In4AlGaP3As3 (Cm)

In4AlGaP3As3 was derived from In4Ga2P3As3 (Cm; itself made from InAs by substitution) by replacing 50% of the Ga by Al in an ordered pattern.

PBE: plane-wave DFT (VASP), gave the structure
HSE03: hybrid DFT (VASP), at the PBE geometry
PET-OMat-S+D3(BJ): machine-learned potential, relaxed for itself

Computing times, on virtual CPUs of a shared server
Method | k-points | One run
PBE (VASP) | 6×4×6 | not given
r2SCAN (GPAW) | 6×4×6 | 8.3 min on 8 CPUs
HSE03 (VASP) | 3×2×3 | not given
PET-OMat-S+D3(BJ) | n/a | under 1 s on 1 CPU
One run is the wall time to compute the 12-atom cell from scratch, at fixed geometry with those k-points, plus any analysis of its bands, orbitals and charges, which differs between methods.

The formation energy's elemental references include orthorhombic P.

The crystal is monoclinic (Cm). Its primitive cell in fractional coordinates:
a, b, c = 4.187, 7.244, 11.091 Å; α, β, γ = 109.02°, 100.88°, 90°
P 0.6691 0.3217 0.3383
P 0.1732 0.8523 0.3465
P 0.3343 0.6534 0.6686
Al 0.7069 0.0431 0.4138
Ga 0.3715 0.3763 0.7429
As 0.9996 0.999 0.9991
As 0.4942 0.4962 0.9884
As 0.8291 0.176 0.6582
In 0.5444 0.2137 0.0887
In 0.0464 0.7115 0.0928
In 0.2096 0.539 0.4193
In 0.8717 0.8681 0.7434

Al has 1 As at 2.51 and 3 P at 2.42 to 2.48 Å; Ga has 3 As at 2.52 to 2.54 and 1 P at 2.40 Å.

At 0 K, PET-OMat-S+D3(BJ) finds no imaginary vibration in a supercell of 24 atoms.

Property | Method and value
Band gap (eV) | PBE gives 0.10, HSE03 gives 0.70
Formation energy (eV/atom) | PBE gives −0.285, PET-OMat-S+D3(BJ) gives −0.231
Volume per atom (Å³) | PBE gives 25.97, PET-OMat-S+D3(BJ) gives 25.08
Bulk modulus (GPa) | PET-OMat-S+D3(BJ) gives 63

The PBE gap is so narrow that the bands may be crossed or inverted. The tight-binding model GFN1-xTB has no result, as it failed a test of convergence.